Crystal record: CrPtF6 (P-1)

CrPtF6 was modelled from CuPtF6 (P-1) by replacing Cu by Cr.

How was it computed?
Structure relaxed by PBEsol in a DFT program. Relaxed separately: the hybrid HSE06 and r2SCAN.

Computing times, on virtual CPUs of a shared AMD EPYC server
Method | k-points | One run
PBEsol | 7×7×3 | 2.2 min on 2 CPUs
r2SCAN | 7×7×3 | 2.2 min on 2 CPUs
HISS | 7×7×3 | 2.8 min on 12 CPUs
HSE06 | 7×7×3 | 2.2 min on 12 CPUs
One run is the wall time to compute the 16-atom cell from scratch, at fixed geometry with those k-points, plus any analysis of its bands, orbitals and charges, which differs between methods.

Spin-orbit coupling is left out of the properties listed below, though the crystal holds Pt. Bulk CrPtF6 was computed with parallel spins. At its relaxed geometry under PBEsol, one antiparallel start ends about 100 meV per magnetic atom higher, and no other order was tried.

Where are the atoms?
The crystal is triclinic (P-1). Its 16-atom cell in extended XYZ format, in Å:
16
Lattice="5.0102 0.1187 0.1449 2.5749 4.3524 0.1735 2.6967 1.6429 9.27" pbc="T T T"
F 3.456 3.061 8.231
F 6.826 3.053 1.357
F 4.354 4.363 5.951
F 5.928 1.751 3.638
F 3.643 3.072 3.74
F 6.639 3.042 5.848
F 4.073 4.337 1.226
F 6.208 1.776 8.362
F 6.058 4.689 8.287
F 4.223 1.425 1.301
F 5.9 4.475 3.755
F 4.381 1.639 5.833
Cr 0 0 0
Cr 5.141 3.057 4.794
Pt 2.571 1.529 2.397
Pt 7.711 4.585 7.191

What does the calculation predict?
Method | Band gap (eV) | Formation energy (eV/atom) | Spin moment per atom (μB) | Volume per atom (Å³)
PBEsol | 0.50 | −1.826 | 0.25 | 12.30
HSE06 | 2.78 | −2.118 | 0.25 | 12.84
r2SCAN | 1.18 | −2.182 | 0.25 | 12.23

In PBEsol the valence edge is mainly Cr d and F p; the conduction edge is mainly Pt d and F p. The hybrid HISS in a DFT program disagrees on the band gap, giving 4.19 eV.

What is known of its stability?
At 0 K, PBEsol finds no imaginary vibration at the zone centre. The machine-learned potential SevenNet-0 relaxes the crystal into a higher symmetry, or very nearly so.